Relaxed structures: Ba2GeP2

In Ba2GeP2, a fraction x of the Ge atoms was replaced by Sn. Every composition used one cell of 20 atoms with 4 of these sites, and the atoms and the lattice relaxed.

Ba2GeP2 (P21/c), relaxed in r2SCAN (VASP):
{"group": "P2_1/c", "cell": {"a": 8.613, "b": 9.592, "c": 7.536, "beta": 106.1}, "sites": [["Ba", "4e", 0.008, 0.1413, 0.2611], ["Ba", "4e", 0.4798, 0.6634, 0.0996], ["Ge", "4e", 0.3575, 0.0297, 0.9738], ["P", "4e", 0.2376, 0.598, 0.6568], ["P", "4e", 0.2447, 0.0956, 0.6741]]}

Ba2GeP2 (P21/c), relaxed in PBEsol (GPAW):
{"group": "P2_1/c", "cell": {"a": 8.508, "b": 9.453, "c": 7.462, "beta": 106.01}, "sites": [["Ba", "4e", 0.0068, 0.1418, 0.2596], ["Ba", "4e", 0.4784, 0.6624, 0.0995], ["Ge", "4e", 0.3557, 0.0332, 0.9751], ["P", "4e", 0.2357, 0.5996, 0.6607], ["P", "4e", 0.2443, 0.098, 0.6691]]}

Ba8SnGe3P8 (P1), relaxed in PBEsol (GPAW):
20
Lattice="8.5516 0.0427 0.0237 0.0478 9.4878 -0.0137 -2.0521 -0.0207 7.2256" pbc="T T T"
Ge 5.572 9.139 0.167
Ba 3.909 6.306 0.734
P 1.796 3.787 1.24
P 1.602 8.408 1.185
Ba -0.47 1.319 1.844
Ba 8.02 6.087 1.751
P 5.837 8.576 2.387
P 5.865 3.823 2.481
Ba 3.709 1.582 2.988
Ge 2.104 4.436 3.436
Ge 4.456 5.09 3.798
Ba 2.864 7.958 4.319
P 0.707 0.985 4.731
P 0.696 5.684 4.771
Ba 6.998 8.163 5.324
Ba -1.456 3.404 5.474
P 4.786 5.713 5.997
P 4.836 0.965 6.095
Ba 2.684 3.259 6.516
Sn 0.958 0.414 7.118

Ba4SnGeP4 (P21), relaxed in PBEsol (GPAW):
{"group": "P2_1", "cell": {"a": 7.554, "b": 9.525, "c": 8.597, "beta": 105.4}, "sites": [["Ba", "2a", 0.0057, 0.8642, 0.0069], ["Ba", "2a", 0.1609, 0.8347, 0.533], ["Ba", "2a", 0.3467, 0.1566, 0.4662], ["Ba", "2a", 0.4866, 0.1403, 0.9871], ["Ge", "2a", 0.2277, 0.5402, 0.3501], ["P", "2a", 0.0774, 0.1023, 0.7522], ["P", "2a", 0.0878, 0.6144, 0.7795], ["P", "2a", 0.4059, 0.893, 0.2393], ["P", "2a", 0.4088, 0.4002, 0.2341], ["Sn", "2a", 0.2658, 0.454, 0.6516]]}

Ba2SnP2 (P21/c), relaxed in PBEsol (GPAW):
{"group": "P2_1/c", "cell": {"a": 8.712, "b": 9.551, "c": 7.63, "beta": 104.88}, "sites": [["Ba", "4e", 0.012, 0.135, 0.2606], ["Ba", "4e", 0.4493, 0.6584, 0.0836], ["P", "4e", 0.2172, 0.6133, 0.6578], ["P", "4e", 0.2452, 0.1157, 0.6595], ["Sn", "4e", 0.3447, 0.056, 0.9893]]}
